Ag2NiCu (P4/mmm)

This crystal was built from Mg2NiCu (Pmmm) by replacing Mg by Ag.

r2SCAN: meta-GGA DFT (our DFT code), gave the structure
PBEsol: plane-wave DFT (our DFT code), relaxed for itself

Computing times, on virtual CPUs of a shared AMD EPYC server
Method | k-points | One run
r2SCAN (our DFT code) | 12×12×6 | 42 s on 1 CPU
PBEsol (our DFT code) | 12×12×6 | 25 s on 1 CPU
rMS-RPBEl (VASP) | 12×12×6 | not given
r2SCAN+rVV10 (our DFT code) | 12×12×6 | 22 s on 1 CPU
HSE06 (our DFT code) | 10×10×5 | 42 s on 4 CPUs
HSEsol (our DFT code) | 10×10×5 | 36 s on 4 CPUs
RPA@r2SCAN (VASP) | n/a | not given
One run is the wall time to compute the 4-atom cell from scratch, at fixed geometry with those k-points, plus any analysis of its bands, orbitals and charges, which differs between methods. The RPA's time for a cell covers about twenty starts of its program, on the primitive cell and several k-meshes, which count as one run.

The cell's proportions changed by 28% as it relaxed. A machine-learned potential finds that this structure, once disturbed, distorts and gains at least 6 meV per atom. The properties listed below are for a state with no moment on Ni. The plasma energy is the unscreened one, from the bands' slopes on the Fermi surface, which was sampled on a fine grid of its own, and not on the k-mesh. It is not the plasmon's energy, which is shifted by transitions between bands. Among metals that have been measured, Drude fits to optical data mostly come within 10% of such values for simple and noble metals. They are up to about 40% lower for transition metals and their compounds, and lower still for strongly correlated ones. The mean over directions is a root mean square. The product ρλ of resistivity and mean free path follows from the Fermi surface alone, which was sampled on a fine grid of its own, and not on the k-mesh. It assumes one mean free path λ for all electrons, and gives neither ρ nor λ by itself. The smaller it is, the less resistivity a thin film's or wire's surfaces add. As a guide to real films it is rough: among metals that have been measured, fits to resistivity against thickness match it for some, and are larger for most, at times tenfold. The mean over directions is a harmonic one.

The crystal is tetragonal (P4/mmm). Its primitive cell in extended XYZ format, in Å:
4
Lattice="2.7834 0 0 0 2.7834 0 0 0 7.2476" pbc="T T T"
Ag 0 0 1.788
Ag 0 0 5.46
Ni 1.392 1.392 0
Cu 1.392 1.392 3.624

At 0 K, PBEsol finds no imaginary vibration at the zone centre, though the machine-learned potential PET-OMat-S finds it unstable, with imaginary vibration in a supercell of 64 atoms (down to 37i cm⁻¹). In r2SCAN it is unstable against its elements. The RPA's numerical error is about 5 meV per atom in a crystal with a clear gap and 15 in one without, or at times three times that, so it doesn't resolve smaller differences. Its formation energies count from magnetic elements whose own energies can be 0.1 to 0.2 eV per atom off. In RPA@r2SCAN (VASP), at the r2SCAN geometry, this crystal's formation energy from the elements is 0.180 eV/atom.

Property | r2SCAN | PBEsol
Formation energy (eV/atom) | 0.229 | 0.184
Volume per atom (Å³) | 14.04 | 13.72
Drude plasma energy (mean over directions), in eV | 6.14 | 6.14
Resistivity times mean free path, ρλ (mean over directions), in 10⁻¹⁶ Ω m² | 8.80 | 8.48

It has no band gap in r2SCAN, and the states at the Fermi level are mainly Ni d. It has none in HSE06 or HSEsol either.